Computed properties of ZrWCAs (R3m)

ZrWCAs was built from ZrWCN (R3m; itself made from NbN by substitution) by replacing N by As.

PBEsol: plane-wave DFT (VASP), gave the structure
PET-OMAD-S: machine-learned potential, relaxed for itself
r2SCAN: meta-GGA DFT (VASP), relaxed for itself

Computing times, on virtual CPUs of a shared server
Method | k-points | Work | Runs | Total CPU time
PBEsol (VASP) | 13×13×13 | 6 cells of 4 atoms, relaxed | 41 | 34 min
r2SCAN (VASP) | 13×13×13 | 6 cells of 4 atoms, relaxed | 24 | 73 min
PET-OMAD-S | n/a | 6 cells of 4 atoms, relaxed, some with phonons and elastic constants | 213 | 1.5 min
This crystal was computed as one of a series. A total includes any relaxation, mostly from another method's geometry, and further runs for band edges, spin states, other properties or references, whose cells and meshes can differ.

The formation energy's elemental references include diamond-cubic C. The Fermi velocity is from interpolated bands, which at times puts it 10 to 20% too low. The density of states is a broadened average over interpolated bands, and can be 20% or more from the value at the Fermi level itself.

The crystal is trigonal (R3m). Its primitive cell in POSCAR format:
ZrWCAs
1.0
1.6365 2.8344 0
-1.6365 2.8344 0
0 -1.8896 6.2802
C As Zr W
1 1 1 1
Direct
0.0066 0.0066 0.0197
0.4924 0.4924 0.4771
0.2731 0.2731 0.8192
0.728 0.728 0.184

Property | PBEsol | PET-OMAD-S | r2SCAN
Formation energy (eV/atom) | −0.466 | n/a | n/a
Volume per atom (Å³) | 14.57 | 14.61 | 14.87
Bulk modulus (GPa) | n/a | 179 | n/a
Density of states at E_F (states/eV per atom) | 0.59 | n/a | 0.56
Mean Fermi velocity (10⁵ m/s) | 3.7 | n/a | 3.8

It has no band gap in PBEsol, and the states at the Fermi level are mainly W d and Zr d.

At 0 K, PET-OMAD-S finds no imaginary vibration in a supercell of 16 atoms.